Relaxed structures: LiCd5O3F5

In LiCd5O3F5, one Cd atom in 10 (next to 1 F and 3 O) was replaced by Ga or In. All runs used one cell of 28 atoms, in which the atoms and the lattice relaxed.

Ga substituting for Cd (next to 1 F and 3 O) in LiCd5O3F5 (R3m), 1 in 10, relaxed in PBEsol (VASP):
28
Lattice="3.2833 5.6869 0 3.2833 -5.6869 0 0 -3.7913 -10.7833" pbc="T T T"
Ga 3.283 1.896 -10.51
F 3.283 -5.687 -10.28
O 1.582 -2.878 -10.084
O 4.985 -2.878 -10.084
O 3.283 0.069 -10.084
Cd 3.283 -3.792 -8.918
Cd 1.641 -0.948 -8.918
Cd 4.925 -0.948 -8.918
F 3.283 -7.504 -7.505
F 1.71 -4.778 -7.505
F 4.857 -4.778 -7.505
F 3.283 -1.896 -7.531
Li 3.283 1.896 -6.772
Cd 3.283 -5.687 -5.987
Cd 3.283 -1.896 -5.184
F 3.283 1.896 -4.822
O 3.283 -3.933 -4.599
O 1.519 -0.877 -4.599
O 5.048 -0.877 -4.599
Cd 1.633 0.943 -3.43
Cd 4.934 0.943 -3.43
Cd 3.283 3.802 -3.43
F 1.576 -2.881 -2.023
F 4.99 -2.881 -2.023
F 3.283 0.076 -2.023
F 3.283 -5.687 -1.669
Li 3.283 -1.896 -1.442
Cd 3.283 1.896 -0.572

In substituting for Cd (next to 1 F and 3 O) in LiCd5O3F5 (R3m), 1 in 10, relaxed in PBEsol (VASP):
28
Lattice="3.3333 5.7734 0 3.3333 -5.7734 0 0 -3.8489 -10.7853" pbc="T T T"
In 3.333 1.924 -10.503
F 3.333 -5.773 -10.226
O 1.743 -2.843 -10.052
O 4.924 -2.843 -10.052
O 3.333 -0.088 -10.052
Cd 3.333 -3.841 -8.854
Cd 1.673 -0.966 -8.854
Cd 4.993 -0.966 -8.854
F 3.333 -7.631 -7.496
F 1.725 -4.845 -7.496
F 4.942 -4.845 -7.496
F 3.333 -1.924 -7.472
Li 3.333 1.924 -6.743
Cd 3.333 -5.773 -5.988
Cd 3.333 -1.924 -5.127
F 3.333 1.924 -4.813
O 3.333 -3.995 -4.623
O 1.54 -0.889 -4.623
O 5.127 -0.889 -4.623
Cd 1.655 0.956 -3.471
Cd 5.011 0.956 -3.471
Cd 3.333 3.862 -3.471
F 1.591 -2.93 -2.069
F 5.076 -2.93 -2.069
F 3.333 0.088 -2.069
F 3.333 -5.773 -1.872
Li 3.333 -1.924 -1.424
Cd 3.333 1.924 -0.615
